Computed properties of Sn3GeSi9C (Cm)

This crystal was derived from Ge4Si9C (Cm; itself made from Si by substitution) by replacing 75% of the Ge by Sn in an ordered pattern.

Method
r2SCAN: meta-GGA DFT, gave the structure
PET-OMat-S: machine-learned potential, relaxed for itself

Computing times, on virtual CPUs of a shared Intel Xeon server
Method | k-points | One run
r2SCAN | 8×8×4 | 3.8 min on 2 CPUs
HSE06 | 8×8×4 | 2.6 min on 12 CPUs
PET-OMat-S | n/a | under 1 s on 1 CPU
One run is the wall time to compute the 14-atom cell from scratch, at fixed geometry with those k-points, plus any analysis of its bands, orbitals and charges, which differs between methods.

The formation energy's elemental references include diamond-cubic C.

Structure
data_Sn3GeSi9C
_symmetry_space_group_name_H-M 'Cm'
_symmetry_Int_Tables_number 8
_cell_length_a 16.926
_cell_length_b 3.892
_cell_length_c 9.655
_cell_angle_alpha 90
_cell_angle_beta 111.48
_cell_angle_gamma 90
loop_
_atom_site_label
_atom_site_fract_x
_atom_site_fract_y
_atom_site_fract_z
C1 0.2827 0 0.3664
Si1 0.0008 0 0.7387
Si2 0.9867 0 0.4902
Si3 0.4505 0 0.058
Si4 0.836 0 0.3474
Si5 0.269 0 0.5562
Si6 0.7028 0 0.6053
Si7 0.168 0 0.2218
Si8 0.5573 0 0.4526
Si9 0.5894 0 0.2343
Sn1 0.4155 0 0.775
Sn2 0.8652 0 0.0996
Ge1 0.7269 0 0.8656
Sn3 0.1492 0 0.9389

Stability
At 0 K, PBEsol in a DFT program finds no imaginary vibration at the zone centre. In r2SCAN it is unstable against its elements.

Properties
Formation energy (eV/atom): r2SCAN gives 0.222, PET-OMat-S gives 0.219
Volume per atom (Å³): r2SCAN gives 21.14, PET-OMat-S gives 21.44
Bulk modulus (GPa): r2SCAN gives 80, PET-OMat-S gives 71
Shear modulus (GPa): r2SCAN gives 53, PET-OMat-S gives 41
Debye temperature from elasticity (K): r2SCAN gives 440, PET-OMat-S gives 388

It has no band gap in r2SCAN. It has none in HSE06 either.